Trigonal InScO3 from first principles

This crystal was derived from InAlO3 (R3m; itself made from Al2O3 by substitution) by replacing Al by Sc.

PBEsol: plane-wave DFT (VASP), gave the structure
G0W0@PBEsol: many-body GW (VASP), at the PBEsol geometry
SevenNet-0+D3(BJ): machine-learned potential, relaxed for itself
r2SCAN: meta-GGA DFT (VASP), relaxed for itself

Computing times, on virtual CPUs of a shared server
Method | k-points | One run
PBEsol (VASP) | 9×9×9 | 72 s on 1 CPU
r2SCAN (VASP) | 9×9×9 | 2.7 min on 2 CPUs
G0W0@PBEsol (VASP) | 4×4×4 | 9.7 min on 12 CPUs
SevenNet-0+D3(BJ) | n/a | under 1 s on 1 CPU
One run is the wall time to compute the 5-atom cell from scratch, at fixed geometry with those k-points, plus any analysis of its bands, orbitals and charges, which differs between methods.

The G0W0@PBEsol gap is rough, as its k-mesh is coarse.

Trigonal, R3m (No. 160, hexagonal axes), with a = 3.424 Å, c = 18.898 Å
O 3a (0, 0, 0.9714), 3a (0, 0, 0.4179), 3a (0, 0, 0.1940)
Sc 3a (0, 0, 0.3065)
In 3a (0, 0, 0.8073)

Sc has 5 O at 1.98 to 2.13 Å; In has 6 O at 2.22 to 2.24 Å.

At 0 K, PBEsol finds no imaginary vibration at the zone centre.

Property | Method and value
Band gap (eV) | PBEsol gives 2.22, G0W0@PBEsol gives 3.50, r2SCAN gives 2.81
Formation energy (eV/atom) | PBEsol gives −2.579, SevenNet-0+D3(BJ) gives −2.613, r2SCAN gives −2.782
Volume per atom (Å³) | PBEsol gives 12.79, SevenNet-0+D3(BJ) gives 13.01, r2SCAN gives 12.91
Mean static permittivity | PBEsol gives 15.6
Bulk modulus (GPa) | PBEsol gives 165, SevenNet-0+D3(BJ) gives 162
Harmonic-mean electron mass (m_e) | PBEsol gives 0.290, r2SCAN gives 0.315
Harmonic-mean hole mass (m_e) | PBEsol gives 0.69
Mean electronic permittivity | PBEsol gives 4.70
Shear modulus (GPa) | PBEsol gives 58, SevenNet-0+D3(BJ) gives 53

In PBEsol the gap is direct; the valence edge is mainly O p.